Relaxed structures: Ge2SeTe

In Ge2SeTe, every Ge atom was replaced by Sn or Pb. Each began in the structure of Ge2SeTe, and the atoms and the lattice relaxed within its symmetry.

Ge2SeTe (R-3m), unstable to distortion according to a learned potential, relaxed in RPBE (ABINIT):
{"group": "R-3m", "cell": {"a": 4.174, "c": 20.406}, "sites": [["Ge", "6c", 0, 0, 0.2553], ["Se", "3a", 0, 0, 0], ["Te", "3b", 0, 0, 0.5]]}

Ge2SeTe (R-3m), unstable to distortion according to a learned potential, relaxed in MS2 (GPAW):
{"group": "R-3m", "cell": {"a": 4.053, "c": 19.795}, "sites": [["Ge", "6c", 0, 0, 0.2551], ["Se", "3a", 0, 0, 0], ["Te", "3b", 0, 0, 0.5]]}

Ge2SeTe (R-3m), unstable to distortion according to a learned potential, relaxed in vdW-DF-cx (SIESTA):
{"group": "R-3m", "cell": {"a": 4.126, "c": 20.098}, "sites": [["Ge", "6c", 0, 0, 0.2552], ["Se", "3a", 0, 0, 0], ["Te", "3b", 0, 0, 0.5]]}

Sn2SeTe (R-3m), relaxed in vdW-DF-cx (SIESTA):
{"group": "R-3m", "cell": {"a": 4.379, "c": 21.372}, "sites": [["Se", "3a", 0, 0, 0], ["Sn", "6c", 0, 0, 0.2554], ["Te", "3b", 0, 0, 0.5]]}

Pb2SeTe (R-3m), relaxed in RPBE (ABINIT):
{"group": "R-3m", "cell": {"a": 4.575, "c": 22.431}, "sites": [["Pb", "6c", 0, 0, 0.2552], ["Se", "3a", 0, 0, 0], ["Te", "3b", 0, 0, 0.5]]}

Pb2SeTe (R-3m), relaxed in MS2 (GPAW):
{"group": "R-3m", "cell": {"a": 4.44, "c": 21.73}, "sites": [["Pb", "6c", 0, 0, 0.2551], ["Se", "3a", 0, 0, 0], ["Te", "3b", 0, 0, 0.5]]}

Pb2SeTe (R-3m), relaxed in vdW-DF-cx (SIESTA):
{"group": "R-3m", "cell": {"a": 4.465, "c": 21.882}, "sites": [["Pb", "6c", 0, 0, 0.2552], ["Se", "3a", 0, 0, 0], ["Te", "3b", 0, 0, 0.5]]}

Sn2SeTe (R-3m), held on the lattice of Ge2SeTe, relaxed in vdW-DF-cx (SIESTA):
{"group": "R-3m", "cell": {"a": 4.125, "c": 20.103}, "sites": [["Se", "3a", 0, 0, 0], ["Sn", "6c", 0, 0, 0.2559], ["Te", "3b", 0, 0, 0.5]]}
